Relaxed structures: Rb2S

Hydrostatic pressure was applied to Rb2S. The atoms and the lattice relaxed at each pressure.

Rb2S (Fm-3m), at 1.5 GPa, relaxed in PBE (VASP):
{"group": "Fm-3m", "cell": {"a": 7.629}, "sites": [["Rb", "8c", 0.25, 0.25, 0.25], ["S", "4a", 0, 0, 0]]}

Rb2S (Fm-3m), at 3 GPa, relaxed in PBE (VASP):
{"group": "Fm-3m", "cell": {"a": 7.478}, "sites": [["Rb", "8c", 0.25, 0.25, 0.25], ["S", "4a", 0, 0, 0]]}

Rb2S (Fm-3m), at 6 GPa, relaxed in PBE (VASP):
{"group": "Fm-3m", "cell": {"a": 7.259}, "sites": [["Rb", "8c", 0.25, 0.25, 0.25], ["S", "4a", 0, 0, 0]]}
